Relaxed structures: PdNiSi2

Films of PdNiSi2 with (010) faces were cut to different thicknesses. Each has the bulk's composition, and bare surfaces. Indices refer to the conventional cell of the ordered crystal (Pmc21). The in-plane lattice was held at the bulk's, and all atoms relaxed.

The (010) surface of PdNiSi2 (Pmc21), 5.9 Å film, relaxed in PBE:
8
Lattice="5.4085 0 0 0 3.3992 0 0 0 18.1381" pbc="T T F"
Pd 5.259 1.7 6.671
Si 3.663 0 7.245
Si 1.798 1.7 8.087
Ni 0.097 0 8.74
Ni 2.802 0 9.398
Si 4.502 1.7 10.051
Si 0.958 0 10.893
Pd 2.555 1.7 11.467

The (010) surface of PdNiSi2 (Pmc21), 11.9 Å film, relaxed in PBE:
16
Lattice="5.4085 0 0 0 3.3992 0 0 0 24.0666" pbc="T T F"
Pd 5.231 1.7 6.694
Si 3.621 0 7.239
Si 1.787 1.7 8.079
Ni 0.075 0 8.747
Ni 2.768 0 9.413
Si 4.445 1.7 9.951
Si 0.984 0 10.873
Pd 2.723 1.7 11.665
Pd 0.019 1.7 12.402
Si 3.689 0 13.194
Si 1.74 1.7 14.115
Ni 0.064 0 14.654
Ni 2.779 0 15.32
Si 4.492 1.7 15.987
Si 0.917 0 16.827
Pd 2.527 1.7 17.372

The (010) surface of PdNiSi2 (Pmc21), 17.8 Å film, relaxed in PBE:
24
Lattice="5.4085 0 0 0 3.3992 0 0 0 29.9952" pbc="T T F"
Pd 5.225 1.7 6.703
Si 3.612 0 7.243
Si 1.782 1.7 8.083
Ni 0.065 0 8.755
Ni 2.754 0 9.415
Si 4.434 1.7 9.952
Si 0.971 0 10.883
Pd 2.713 1.7 11.657
Pd 0.007 1.7 12.421
Si 3.672 0 13.191
Si 1.748 1.7 14.104
Ni 0.059 0 14.662
Ni 2.763 0 15.334
Si 4.453 1.7 15.891
Si 0.967 0 16.805
Pd 2.712 1.7 17.574
Pd 0.008 1.7 18.338
Si 3.676 0 19.113
Si 1.73 1.7 20.043
Ni 0.05 0 20.58
Ni 2.769 0 21.24
Si 4.486 1.7 21.912
Si 0.908 0 22.752
Pd 2.521 1.7 23.293
